Relaxed structures: HfZr2TiO8

In HfZr2TiO8, a fraction x of the O atoms was replaced by S. Every composition used one cell of 12 atoms with 8 of these sites, and the atoms and the lattice relaxed.

HfZr2TiO8 (C222), relaxed in WC (SIESTA):
{"group": "C222", "cell": {"a": 5.565, "b": 10.413, "c": 5.571}, "sites": [["Hf", "2a", 0, 0, 0], ["O", "4g", 0, 0.1997, 0], ["O", "4h", 0, 0.3062, 0.5], ["O", "8l", 0.2439, 0.4584, 0.742], ["Ti", "2c", 0, 0.5, 0.5], ["Zr", "4k", 0.25, 0.25, 0.7453]]}

HfZr2TiSO7 (C2), unstable to distortion according to a learned potential, relaxed in WC (SIESTA):
{"group": "C2", "cell": {"a": 5.841, "b": 10.365, "c": 5.849, "beta": 96.38}, "sites": [["Hf", "2a", 0, 0.9968, 0], ["O", "2a", 0, 0.1978, 0], ["O", "2a", 0, 0.7979, 0], ["O", "2b", 0, 0.3033, 0.5], ["O", "4c", 0.2262, 0.4587, 0.7542], ["O", "4c", 0.234, 0.0417, 0.7502], ["S", "2b", 0, 0.7213, 0.5], ["Ti", "2b", 0, 0.4974, 0.5], ["Zr", "4c", 0.222, 0.2424, 0.7718]]}

HfZr2TiS4O4 (C2), unstable to distortion according to a learned potential, relaxed in WC (SIESTA):
{"group": "C2", "cell": {"a": 7.174, "b": 11.752, "c": 5.037, "beta": 96.56}, "sites": [["Hf", "2a", 0, 0.9837, 0], ["O", "2a", 0, 0.8022, 0], ["O", "2b", 0, 0.256, 0.5], ["O", "4c", 0.1865, 0.094, 0.9246], ["S", "2a", 0, 0.3705, 0], ["S", "2b", 0, 0.638, 0.5], ["S", "4c", 0.1853, 0.939, 0.4464], ["Ti", "2b", 0, 0.4176, 0.5], ["Zr", "4c", 0.2362, 0.733, 0.2339]]}

HfZr2TiS6O2 (C2), unstable to distortion according to a learned potential, relaxed in WC (SIESTA):
{"group": "C2", "cell": {"a": 6.961, "b": 10.561, "c": 6.947, "beta": 90.24}, "sites": [["Hf", "2a", 0, 0.9885, 0], ["O", "4c", 0.2121, 0.9565, 0.2027], ["S", "2a", 0, 0.2261, 0], ["S", "2a", 0, 0.7452, 0], ["S", "2b", 0, 0.2901, 0.5], ["S", "2b", 0, 0.7354, 0.5], ["S", "4c", 0.2471, 0.5163, 0.2719], ["Ti", "2b", 0, 0.518, 0.5], ["Zr", "4c", 0.248, 0.2755, 0.7568]]}

HfZr2TiS8 (C222), relaxed in PBEsol (VASP):
{"group": "C222", "cell": {"a": 7.03, "b": 10.627, "c": 7.036}, "sites": [["Hf", "2a", 0, 0, 0], ["S", "4g", 0, 0.2346, 0], ["S", "4h", 0, 0.2756, 0.5], ["S", "8l", 0.2466, 0.4879, 0.7454], ["Ti", "2c", 0, 0.5, 0.5], ["Zr", "4k", 0.25, 0.25, 0.7491]]}

HfZr2TiS8 (C222), relaxed in WC (SIESTA):
{"group": "C222", "cell": {"a": 7.05, "b": 10.566, "c": 7.055}, "sites": [["Hf", "2a", 0, 0, 0], ["S", "4g", 0, 0.2364, 0], ["S", "4h", 0, 0.2735, 0.5], ["S", "8l", 0.247, 0.4896, 0.7459], ["Ti", "2c", 0, 0.5, 0.5], ["Zr", "4k", 0.25, 0.25, 0.7492]]}
